Trigonal CdCu3O4 from first principles

This crystal was modelled from CdZn3O4 (P3m1; itself made from ZnO by substitution) by replacing Zn by Cu.

Method
PBE: plane-wave DFT (VASP), gave the structure
PET-OMat-S: machine-learned potential, relaxed for itself

Computing times, on virtual CPUs of a shared server
Method | k-points | One run
PBE (VASP) | 12×12×3 | 5.8 min on 2 CPUs
PET-OMat-S | n/a | under 1 s on 1 CPU
One run is the wall time to compute the 8-atom cell from scratch, at fixed geometry with those k-points, plus any analysis of its bands, orbitals and charges, which differs between methods.

The density of states is a broadened average over interpolated bands, and can be 20% or more from the value at the Fermi level itself. PBE often misses the gap of magnetic compounds like this one. The spins were started parallel, and another order may lie lower.

Structure
The crystal is trigonal (P3m1). Its primitive cell in extended XYZ format, in Å:
8
Lattice="1.6377 -2.8366 0 -3.2754 0 0 0 0 -11.0904" pbc="T T T"
O 0 0 -5.975
O 0 -1.891 -9.294
O 0 0 -0.812
O 0 -1.891 -3.379
Cu 0 -1.891 -0.139
Cu 0 0 -2.761
Cu 0 -1.891 -5.364
Cd 0 0 -8.202

Properties
Property | PBE | PET-OMat-S
Formation energy (eV/atom) | −0.516 | n/a
Spin moment per atom (μB) | 0.16 | n/a
Volume per atom (Å³) | 12.88 | 12.81
Bulk modulus (GPa) | n/a | 116
Density of states at E_F (states/eV per atom) | 0.99 | n/a

It has no band gap in PBE, and the states at the Fermi level are mainly Cu d and O p.

Stability
At 0 K, PET-OMat-S finds no imaginary vibration in a supercell of 32 atoms.